Relaxed structures: Pt2Si

Shear strain was applied to Pt2Si between [0001] and [1-100]. The strain is the decrease of the right angle between them, in hundredths of a radian. Only the atoms relaxed in the strained cells.

Pt2Si (P-62m), +1.12% shear strain between [0001] and [1-100], relaxed in r2SCAN (VASP):
{"group": "C2", "cell": {"a": 11.222, "b": 6.479, "c": 3.615, "beta": 90.64}, "sites": [["Pt", "2a", 0, 0.3813, 0], ["Pt", "2b", 0, 0.7236, 0.5], ["Pt", "4c", 0.1382, 0.1381, 0.5002], ["Pt", "4c", 0.1907, 0.8095, 0.0003], ["Si", "2a", 0, 0.9999, 0], ["Si", "4c", 0.1667, 0.5, 0.5]]}

Pt2Si (P-62m), +1.12% shear strain between [0001] and [1-100], relaxed in PBEsol (VASP):
{"group": "C2", "cell": {"a": 11.243, "b": 6.491, "c": 3.544, "beta": 90.64}, "sites": [["Pt", "2a", 0, 0.3823, 0], ["Pt", "2b", 0, 0.7236, 0.5], ["Pt", "4c", 0.1381, 0.1381, 0.5003], ["Pt", "4c", 0.1912, 0.809, 0.0001], ["Si", "2a", 0, 0.9999, 0], ["Si", "4c", 0.1667, 0.5, 0.5]]}

Pt2Si (P-62m), +2.25% shear strain between [0001] and [1-100], relaxed in r2SCAN (VASP):
{"group": "C2", "cell": {"a": 11.223, "b": 6.479, "c": 3.615, "beta": 91.29}, "sites": [["Pt", "2a", 0, 0.3814, 0], ["Pt", "2b", 0, 0.7234, 0.5], ["Pt", "4c", 0.1381, 0.138, 0.5004], ["Pt", "4c", 0.1908, 0.8098, 0.0007], ["Si", "2a", 0, 0.9997, 0], ["Si", "4c", 0.1667, 0.4999, 0.4997]]}

Pt2Si (P-62m), +2.25% shear strain between [0001] and [1-100], relaxed in PBEsol (VASP):
{"group": "C2", "cell": {"a": 11.244, "b": 6.491, "c": 3.544, "beta": 91.29}, "sites": [["Pt", "2a", 0, 0.3824, 0], ["Pt", "2b", 0, 0.7235, 0.5], ["Pt", "4c", 0.1381, 0.138, 0.5006], ["Pt", "4c", 0.1913, 0.8092, 0.0001], ["Si", "2a", 0, 0.9997, 0], ["Si", "4c", 0.1667, 0.5, 0.4999]]}

Pt2Si (P-62m), +3.38% shear strain between [0001] and [1-100], relaxed in r2SCAN (VASP):
{"group": "C2", "cell": {"a": 11.224, "b": 6.479, "c": 3.615, "beta": 91.94}, "sites": [["Pt", "2a", 0, 0.3815, 0], ["Pt", "2b", 0, 0.7231, 0.5], ["Pt", "4c", 0.1379, 0.1378, 0.5006], ["Pt", "4c", 0.1911, 0.8103, 0.0009], ["Si", "2a", 0, 0.9994, 0], ["Si", "4c", 0.1668, 0.4999, 0.4992]]}

Pt2Si (P-62m), +3.38% shear strain between [0001] and [1-100], relaxed in PBEsol (VASP):
{"group": "C2", "cell": {"a": 11.245, "b": 6.491, "c": 3.545, "beta": 91.94}, "sites": [["Pt", "2a", 0, 0.3825, 0], ["Pt", "2b", 0, 0.7232, 0.5], ["Pt", "4c", 0.1379, 0.1378, 0.5009], ["Pt", "4c", 0.1915, 0.8097, 0.0002], ["Si", "2a", 0, 0.9994, 0], ["Si", "4c", 0.1668, 0.5, 0.4997]]}
